Crystal record: InNbS2Se2 (P3m1)

This crystal was modelled from ScNbS2Se2 (P3m1; itself made from MoSSe by substitution) by replacing Sc by In.

We optimised the atoms and lattice with plane-wave PBE+D3(BJ) in VASP, keeping the symmetry.

Computing times, on virtual CPUs of a shared server
Method | k-points | One run
PBE+D3(BJ) (VASP) | 14×14×4 | 3.2 min on 1 CPU
One run is the wall time to compute the 6-atom cell from scratch, at fixed geometry with those k-points, plus any analysis of its bands, orbitals and charges, which differs between methods.

A machine-learned potential finds that this structure, once disturbed, distorts and gains at least 61 meV per atom. The density of states is a broadened average over interpolated bands, and can be 20% or more from the value at the Fermi level itself. The formation energy's elemental references include the S8 molecule.

The crystal is trigonal (P3m1). Its primitive cell in JSON:
{"lattice_angstrom": [[3.4849, 0.0, 0.0], [-1.7425, 3.0181, 0.0], [0.0, 0.0, 12.0654]], "species": ["S", "S", "In", "Se", "Se", "Nb"], "fractional": [[0.3333, 0.6667, 0.3983], [0.6667, 0.3333, 0.6131], [0.0, 0.0, 0.2721], [0.6667, 0.3333, 0.8749], [0.3333, 0.6667, 0.108], [0.0, 0.0, 0.7336]]}

Formation energy (eV/atom): PBE+D3(BJ) gives −0.532
Volume per atom (Å³): PBE+D3(BJ) gives 21.15
Density of states at E_F (states/eV per atom): PBE+D3(BJ) gives 0.89

It has no band gap in PBE+D3(BJ), and the states at the Fermi level are mainly Nb d, Se p and S p.